Relaxed structures: PtFe

One point defect at a time was put into PtFe: Fe vacancy; Pt vacancy; H interstitial. The perfect cell has 32 atoms. Its lattice was held, and the atoms relaxed.

A neutral Fe vacancy in PtFe (P4/mmm), 32-atom cell, spin-polarized, not the ground state, relaxed in PBEsol (VASP):
{"group": "I4/mmm", "cell": {"a": 7.636, "c": 14.61}, "sites": [["Fe", "2b", 0, 0, 0.5], ["Fe", "4c", 0, 0.5, 0], ["Fe", "4d", 0, 0.5, 0.25], ["Fe", "4e", 0, 0, 0.249], ["Fe", "8f", 0.25, 0.25, 0.25], ["Fe", "8h", 0.2464, 0.2464, 0], ["Pt", "16n", 0, 0.2481, 0.1247], ["Pt", "16n", 0, 0.2502, 0.3754]]}
